Relaxed structures: SrPt2

In SrPt2, one Sr atom in 8 was replaced by Y, Ba or Ta. All runs used one cell of 24 atoms, in which the atoms and the lattice relaxed.

Y substituting for Sr in SrPt2 (Fd-3m), 1 in 8, relaxed in r2SCAN (VASP):
{"group": "P-43m", "cell": {"a": 7.807}, "sites": [["Pt", "4e", 0.3743, 0.3743, 0.3743], ["Pt", "12i", 0.1215, 0.1215, 0.3682], ["Sr", "3c", 0, 0.5, 0.5], ["Sr", "4e", 0.253, 0.253, 0.747], ["Y", "1a", 0, 0, 0]]}

Y substituting for Sr in SrPt2 (Fd-3m), 1 in 8, relaxed in PBEsol (VASP):
{"group": "P-43m", "cell": {"a": 7.736}, "sites": [["Pt", "4e", 0.3743, 0.3743, 0.3743], ["Pt", "12i", 0.1219, 0.1219, 0.369], ["Sr", "3c", 0, 0.5, 0.5], ["Sr", "4e", 0.2528, 0.2528, 0.7472], ["Y", "1a", 0, 0, 0]]}

Ba substituting for Sr in SrPt2 (Fd-3m), 1 in 8, relaxed in r2SCAN (VASP):
{"group": "P-43m", "cell": {"a": 7.849}, "sites": [["Ba", "1a", 0, 0, 0], ["Pt", "4e", 0.3755, 0.3755, 0.3755], ["Pt", "12i", 0.127, 0.127, 0.3787], ["Sr", "3c", 0, 0.5, 0.5], ["Sr", "4e", 0.2503, 0.2503, 0.7497]]}

Ba substituting for Sr in SrPt2 (Fd-3m), 1 in 8, relaxed in PBEsol (VASP):
{"group": "P-43m", "cell": {"a": 7.774}, "sites": [["Ba", "1a", 0, 0, 0], ["Pt", "4e", 0.3754, 0.3754, 0.3754], ["Pt", "12i", 0.1267, 0.1267, 0.3781], ["Sr", "3c", 0, 0.5, 0.5], ["Sr", "4e", 0.2501, 0.2501, 0.7499]]}

Ta substituting for Sr in SrPt2 (Fd-3m), 1 in 8, relaxed in r2SCAN (VASP):
24
Lattice="7.8029 -0.0135 -0.0132 0.0135 -7.8029 -0.0132 0.0132 -0.0132 -7.8018" pbc="T T T"
Sr 0.04 -3.944 -7.722
Pt 1.008 -6.878 -6.879
Pt 2.974 -4.912 -6.879
Pt 4.865 -2.876 -6.8
Pt 6.762 -0.979 -6.8
Sr 5.816 -5.876 -5.877
Sr 1.959 -1.916 -5.864
Pt 2.974 -6.878 -4.913
Pt 1.014 -4.918 -4.919
Pt 6.82 -2.934 -4.855
Pt 4.974 -1.088 -4.526
Sr 0.04 -7.721 -3.945
Sr 3.818 -3.943 -3.945
Pt 4.865 -6.798 -2.878
Pt 6.819 -4.853 -2.935
Pt 0.936 -2.92 -2.922
Pt 2.881 -0.965 -2.864
Ta 6.224 -2.338 -2.339
Sr 1.959 -5.862 -1.918
Pt 4.974 -4.525 -1.089
Pt 0.608 -1.074 -1.076
Pt 6.762 -6.798 -0.981
Pt 2.881 -2.863 -0.968
Sr 3.97 -0.084 -0.086

Ta substituting for Sr in SrPt2 (Fd-3m), 1 in 8, relaxed in PBEsol (VASP):
24
Lattice="7.7156 -0.004 -0.0045 0.004 -7.7156 -0.0045 0.0045 -0.0045 -7.7163" pbc="T T T"
Sr 0.024 -3.888 -7.647
Pt 0.976 -6.781 -6.784
Pt 2.916 -4.84 -6.784
Pt 4.821 -2.842 -6.76
Pt 6.689 -0.974 -6.76
Sr 5.753 -5.795 -5.798
Sr 1.926 -1.902 -5.793
Pt 2.917 -6.781 -4.843
Pt 0.975 -4.839 -4.842
Pt 6.716 -2.869 -4.762
Pt 4.882 -1.035 -4.591
Sr 0.024 -7.643 -3.891
Sr 3.779 -3.888 -3.891
Pt 6.715 -4.759 -2.871
Pt 0.891 -2.864 -2.867
Pt 4.821 -6.758 -2.844
Pt 2.89 -0.97 -2.84
Ta 6.05 -2.203 -2.207
Sr 1.926 -5.791 -1.905
Pt 6.689 -6.757 -0.976
Pt 4.882 -4.588 -1.038
Pt 2.889 -2.837 -0.971
Pt 0.719 -1.031 -1.033
Sr 3.898 -0.051 -0.053
